Relaxed structures: CsNO2

The amount of Ge in CsNO2 was varied, by putting it in place of one N atom in cells of 72, 36 and 24 atoms. In each cell the atoms and the lattice relaxed.

CsNO2 (P3121), relaxed in r2SCAN:
{"group": "P3_121", "cell": {"a": 5.934, "c": 7.898}, "sites": [["Cs", "3b", 0, 0.6967, "1/6"], ["N", "3a", 0, 0.6841, "2/3"], ["O", "6c", 0.1078, 0.6243, 0.7811]]}

CsNO2 (P3121), relaxed in HSE06:
{"group": "P3_121", "cell": {"a": 6.032, "c": 8.012}, "sites": [["Cs", "3b", 0, 0.6896, "1/6"], ["N", "3a", 0, 0.6882, "2/3"], ["O", "6c", 0.1019, 0.6291, 0.7798]]}

Ge substituting for N in CsNO2 (P3121), 5.56% Ge, spin-polarized, relaxed in r2SCAN:
{"group": "C2", "cell": {"a": 10.275, "b": 18.039, "c": 15.833, "beta": 90.96}, "sites": [["Cs", "4c", 0.0045, 0.4352, 0.7485], ["Cs", "4c", 0.0048, 0.1013, 0.7485], ["Cs", "4c", 0.0103, 0.7699, 0.7458], ["Cs", "4c", 0.1441, 0.283, 0.0891], ["Cs", "4c", 0.1499, 0.9504, 0.0834], ["Cs", "4c", 0.1537, 0.9506, 0.5803], ["Cs", "4c", 0.1538, 0.6166, 0.5841], ["Cs", "4c", 0.1543, 0.2832, 0.5856], ["Cs", "4c", 0.1558, 0.6055, 0.0877], ["Ge", "2a", 0, 0.7754, 0], ["N", "2a", 0, 0.1032, 0], ["N", "2a", 0, 0.4355, 0], ["N", "2b", 0, 0.107, 0.5], ["N", "2b", 0, 0.4399, 0.5], ["N", "2b", 0, 0.7753, 0.5], ["N", "4c", 0.1525, 0.2812, 0.3361], ["N", "4c", 0.1536, 0.6131, 0.3356], ["N", "4c", 0.1556, 0.6128, 0.8331], ["N", "4c", 0.157, 0.9472, 0.33], ["N", "4c", 0.1651, 0.9478, 0.825], ["N", "4c", 0.1754, 0.278, 0.84], ["O", "4c", 0.0524, 0.1444, 0.4429], ["O", "4c", 0.0524, 0.1405, 0.9428], ["O", "4c", 0.0528, 0.4773, 0.4431], ["O", "4c", 0.0552, 0.4729, 0.944], ["O", "4c", 0.0554, 0.8128, 0.4442], ["O", "4c", 0.0742, 0.8218, 0.9214], ["O", "4c", 0.1802, 0.2338, 0.2809], ["O", "4c", 0.1852, 0.5669, 0.2801], ["O", "4c", 0.1878, 0.8998, 0.2756], ["O", "4c", 0.1946, 0.5677, 0.7784], ["O", "4c", 0.1958, 0.9042, 0.7668], ["O", "4c", 0.207, 0.2311, 0.7857], ["O", "4c", 0.2327, 0.6235, 0.8942], ["O", "4c", 0.2372, 0.2899, 0.3934], ["O", "4c", 0.2386, 0.6244, 0.3922], ["O", "4c", 0.2395, 0.9568, 0.3884], ["O", "4c", 0.2466, 0.7851, 0.0981], ["O", "4c", 0.247, 0.953, 0.8845]]}

Ge substituting for N in CsNO2 (P3121), 5.56% Ge, spin-polarized, relaxed in PBEsol:
{"group": "C2", "cell": {"a": 10.189, "b": 17.914, "c": 15.761, "beta": 91.09}, "sites": [["Cs", "4c", 0.0049, 0.4355, 0.7483], ["Cs", "4c", 0.0052, 0.1008, 0.7487], ["Cs", "4c", 0.0121, 0.7704, 0.7466], ["Cs", "4c", 0.1449, 0.2834, 0.0893], ["Cs", "4c", 0.1488, 0.9498, 0.0828], ["Cs", "4c", 0.1537, 0.6169, 0.5844], ["Cs", "4c", 0.1542, 0.9506, 0.5798], ["Cs", "4c", 0.1545, 0.6053, 0.0871], ["Cs", "4c", 0.155, 0.283, 0.5856], ["Ge", "2a", 0, 0.775, 0], ["N", "2a", 0, 0.101, 0], ["N", "2a", 0, 0.4334, 0], ["N", "2b", 0, 0.1049, 0.5], ["N", "2b", 0, 0.4381, 0.5], ["N", "2b", 0, 0.7741, 0.5], ["N", "4c", 0.1485, 0.2818, 0.3362], ["N", "4c", 0.1502, 0.6136, 0.3358], ["N", "4c", 0.1525, 0.6139, 0.8335], ["N", "4c", 0.1558, 0.9483, 0.3295], ["N", "4c", 0.1633, 0.9488, 0.8238], ["N", "4c", 0.1762, 0.2774, 0.8423], ["O", "4c", 0.0517, 0.1385, 0.942], ["O", "4c", 0.0518, 0.1426, 0.4421], ["O", "4c", 0.0526, 0.4758, 0.4425], ["O", "4c", 0.0549, 0.8119, 0.4434], ["O", "4c", 0.0554, 0.4711, 0.9436], ["O", "4c", 0.0746, 0.8227, 0.9205], ["O", "4c", 0.177, 0.2346, 0.2802], ["O", "4c", 0.1833, 0.5676, 0.2798], ["O", "4c", 0.1864, 0.9005, 0.2747], ["O", "4c", 0.1929, 0.5687, 0.7784], ["O", "4c", 0.195, 0.9053, 0.765], ["O", "4c", 0.2106, 0.2306, 0.788], ["O", "4c", 0.2292, 0.6243, 0.8958], ["O", "4c", 0.2338, 0.2904, 0.3941], ["O", "4c", 0.2354, 0.6255, 0.3931], ["O", "4c", 0.2389, 0.9573, 0.3888], ["O", "4c", 0.2459, 0.9544, 0.8838], ["O", "4c", 0.2471, 0.7855, 0.0944]]}

Ge substituting for N in CsNO2 (P3121), 5.56% Ge, spin-polarized, relaxed in HSE06:
{"group": "C2", "cell": {"a": 10.451, "b": 18.353, "c": 16.07, "beta": 90.9}, "sites": [["Cs", "4c", 0.0039, 0.4384, 0.7479], ["Cs", "4c", 0.0054, 0.103, 0.7483], ["Cs", "4c", 0.0112, 0.7734, 0.7463], ["Cs", "4c", 0.1478, 0.2824, 0.0895], ["Cs", "4c", 0.1543, 0.9493, 0.0834], ["Cs", "4c", 0.1574, 0.6158, 0.5848], ["Cs", "4c", 0.1581, 0.2817, 0.586], ["Cs", "4c", 0.1583, 0.949, 0.5794], ["Cs", "4c", 0.1591, 0.605, 0.0878], ["Ge", "2a", 0, 0.7751, 0], ["N", "2a", 0, 0.1, 0], ["N", "2a", 0, 0.4341, 0], ["N", "2b", 0, 0.1041, 0.5], ["N", "2b", 0, 0.4385, 0.5], ["N", "2b", 0, 0.7743, 0.5], ["N", "4c", 0.1483, 0.2809, 0.3367], ["N", "4c", 0.1505, 0.6142, 0.3368], ["N", "4c", 0.1533, 0.614, 0.834], ["N", "4c", 0.1575, 0.9483, 0.3297], ["N", "4c", 0.1648, 0.9497, 0.8236], ["N", "4c", 0.1752, 0.2772, 0.8429], ["O", "4c", 0.0477, 0.1361, 0.9428], ["O", "4c", 0.0489, 0.1402, 0.4433], ["O", "4c", 0.0501, 0.4747, 0.4438], ["O", "4c", 0.0524, 0.4703, 0.9447], ["O", "4c", 0.0526, 0.8106, 0.4448], ["O", "4c", 0.0723, 0.8193, 0.9217], ["O", "4c", 0.1768, 0.2365, 0.2815], ["O", "4c", 0.1813, 0.5705, 0.2814], ["O", "4c", 0.1872, 0.9031, 0.2757], ["O", "4c", 0.1926, 0.5707, 0.7805], ["O", "4c", 0.1934, 0.9081, 0.7656], ["O", "4c", 0.2072, 0.2328, 0.7889], ["O", "4c", 0.2254, 0.6234, 0.8952], ["O", "4c", 0.2298, 0.2892, 0.393], ["O", "4c", 0.2327, 0.6247, 0.3923], ["O", "4c", 0.2368, 0.9564, 0.3875], ["O", "4c", 0.2453, 0.9539, 0.8812], ["O", "4c", 0.249, 0.7842, 0.0968]]}

Ge substituting for N in CsNO2 (P3121), 16.7% Ge, spin-polarized, relaxed in r2SCAN:
24
Lattice="3.0747 5.0803 0.1784 -6.2681 0.0718 -0.0235 0.0571 0.5129 15.8558" pbc="T T T"
Cs -4.096 3.613 0.159
O -0.707 2.281 0.416
N -1.037 1.561 1.39
O -1.948 2.034 2.12
Cs -1.181 5.056 2.847
O 1.241 2.988 3.152
N -4.177 3.447 3.973
O -3.997 2.679 4.949
Cs -1.104 1.513 5.08
O -0.287 4.387 5.668
Ge -1.219 4.946 6.98
O -3.582 0.784 8.045
O -1.08 2.768 7.999
Cs 1.873 3.615 8.088
N -1.179 2.303 9.179
O -1.92 2.923 9.956
Cs -4.279 0.685 10.851
O 1.181 3.711 11.246
N 2.101 4.125 11.998
O -3.785 3.383 12.853
Cs -0.929 2.166 13.273
O -0.21 5.075 13.894
N -4.061 0.551 14.541
O -3.488 1.131 15.491

Ge substituting for N in CsNO2 (P3121), 16.7% Ge, spin-polarized, relaxed in PBEsol:
24
Lattice="3.0523 5.0269 0.1593 -6.2451 0.0849 -0.024 0.0565 0.4499 15.8055" pbc="T T T"
Cs -4.084 3.577 0.166
O -0.706 2.275 0.388
N -1.021 1.518 1.339
O -1.901 1.974 2.119
Cs -1.141 4.981 2.858
O 1.274 2.934 3.134
N -4.12 3.439 3.941
O -3.909 2.691 4.927
Cs -1.081 1.473 5.05
O -0.26 4.332 5.645
Ge -1.251 4.847 6.948
O -1.092 2.707 7.911
O -3.653 0.782 8.05
Cs 1.827 3.557 8.016
N -1.247 2.244 9.09
O -1.962 2.901 9.858
Cs -4.258 0.644 10.82
O 1.173 3.645 11.21
N 2.095 4.046 11.97
O -3.766 3.301 12.81
Cs -0.936 2.098 13.249
O -0.258 4.986 13.84
N -4.085 0.494 14.523
O -3.509 1.071 15.476
